Relaxed structures: TiC

The amount of Cr in TiC was varied, by putting it in place of one Ti atom in cells of 54, 32 and 16 atoms. In each cell the atoms and the lattice relaxed.

TiC (Fm-3m), relaxed in PBEsol (our DFT code):
{"group": "Fm-3m", "cell": {"a": 4.293}, "sites": [["C", "4b", 0, 0, 0.5], ["Ti", "4a", 0, 0, 0]]}

TiC (Fm-3m), relaxed in HISS (our DFT code):
{"group": "Fm-3m", "cell": {"a": 4.292}, "sites": [["C", "4b", 0, 0, 0.5], ["Ti", "4a", 0, 0, 0]]}

Cr substituting for Ti in TiC (Fm-3m), 3.7% Cr, relaxed in PBEsol (our DFT code):
{"group": "Fm-3m", "cell": {"a": 12.848}, "sites": [["C", "4b", 0, 0, 0.5], ["C", "24e", 0, 0, 0.1631], ["C", "32f", 0.1662, 0.1662, 0.1662], ["C", "48i", 0, 0.1667, 0.3333], ["Cr", "4a", 0, 0, 0], ["Ti", "24e", 0, 0, 0.3326], ["Ti", "32f", 0.1667, 0.1667, 0.3333], ["Ti", "48h", 0, 0.1662, 0.1662]]}

Cr substituting for Ti in TiC (Fm-3m), 3.7% Cr, relaxed in HISS (our DFT code):
{"group": "Fm-3m", "cell": {"a": 12.836}, "sites": [["C", "4b", 0, 0, 0.5], ["C", "24e", 0, 0, 0.1624], ["C", "32f", 0.1662, 0.1662, 0.1662], ["C", "48i", 0, 0.1667, 0.3333], ["Cr", "4a", 0, 0, 0], ["Ti", "24e", 0, 0, 0.3328], ["Ti", "32f", 0.1667, 0.1667, 0.3333], ["Ti", "48h", 0, 0.1662, 0.1662]]}

Cr substituting for Ti in TiC (Fm-3m), 3.7% Cr, relaxed in HSE06 (our DFT code):
{"group": "Fm-3m", "cell": {"a": 12.878}, "sites": [["C", "4b", 0, 0, 0.5], ["C", "24e", 0, 0, 0.1627], ["C", "32f", 0.1662, 0.1662, 0.1662], ["C", "48i", 0, 0.1667, 0.3333], ["Cr", "4a", 0, 0, 0], ["Ti", "24e", 0, 0, 0.3327], ["Ti", "32f", 0.1667, 0.1667, 0.3333], ["Ti", "48h", 0, 0.1662, 0.1662]]}

Cr substituting for Ti in TiC (Fm-3m), 6.25% Cr, relaxed in PBEsol (our DFT code):
{"group": "Im-3m", "cell": {"a": 8.55}, "sites": [["C", "8c", 0.25, 0.25, 0.25], ["C", "12d", 0, 0.25, 0.5], ["C", "12e", 0, 0, 0.2452], ["Cr", "2a", 0, 0, 0], ["Ti", "6b", 0, 0, 0.5], ["Ti", "24h", 0, 0.2493, 0.2493]]}

Cr substituting for Ti in TiC (Fm-3m), 6.25% Cr, relaxed in HISS (our DFT code):
{"group": "Im-3m", "cell": {"a": 8.54}, "sites": [["C", "8c", 0.25, 0.25, 0.25], ["C", "12d", 0, 0.25, 0.5], ["C", "12e", 0, 0, 0.2443], ["Cr", "2a", 0, 0, 0], ["Ti", "6b", 0, 0, 0.5], ["Ti", "24h", 0, 0.2494, 0.2494]]}

Cr substituting for Ti in TiC (Fm-3m), 6.25% Cr, relaxed in HSE06 (our DFT code):
{"group": "Im-3m", "cell": {"a": 8.569}, "sites": [["C", "8c", 0.25, 0.25, 0.25], ["C", "12d", 0, 0.25, 0.5], ["C", "12e", 0, 0, 0.2447], ["Cr", "2a", 0, 0, 0], ["Ti", "6b", 0, 0, 0.5], ["Ti", "24h", 0, 0.2494, 0.2494]]}

Cr substituting for Ti in TiC (Fm-3m), 12.5% Cr, spin-polarized, relaxed in PBEsol (our DFT code):
{"group": "Fm-3m", "cell": {"a": 8.516}, "sites": [["C", "8c", 0.25, 0.25, 0.25], ["C", "24e", 0, 0, 0.2455], ["Cr", "4a", 0, 0, 0], ["Ti", "4b", 0, 0, 0.5], ["Ti", "24d", 0, 0.25, 0.25]]}

Cr substituting for Ti in TiC (Fm-3m), 12.5% Cr, spin-polarized, relaxed in LDA (GPAW) (doubtful):
{"group": "Fm-3m", "cell": {"a": 8.458}, "sites": [["C", "8c", 0.25, 0.25, 0.25], ["C", "24e", 0, 0, 0.2452], ["Cr", "4a", 0, 0, 0], ["Ti", "4b", 0, 0, 0.5], ["Ti", "24d", 0, 0.25, 0.25]]}

Cr substituting for Ti in TiC (Fm-3m), 12.5% Cr, spin-polarized, relaxed in HISS (our DFT code) (doubtful):
{"group": "Fm-3m", "cell": {"a": 8.565}, "sites": [["C", "8c", 0.25, 0.25, 0.25], ["C", "24e", 0, 0, 0.2503], ["Cr", "4a", 0, 0, 0], ["Ti", "4b", 0, 0, 0.5], ["Ti", "24d", 0, 0.25, 0.25]]}

Cr substituting for Ti in TiC (Fm-3m), 12.5% Cr, spin-polarized, relaxed in HSE06 (our DFT code) (doubtful):
{"group": "Fm-3m", "cell": {"a": 8.576}, "sites": [["C", "8c", 0.25, 0.25, 0.25], ["C", "24e", 0, 0, 0.2492], ["Cr", "4a", 0, 0, 0], ["Ti", "4b", 0, 0, 0.5], ["Ti", "24d", 0, 0.25, 0.25]]}
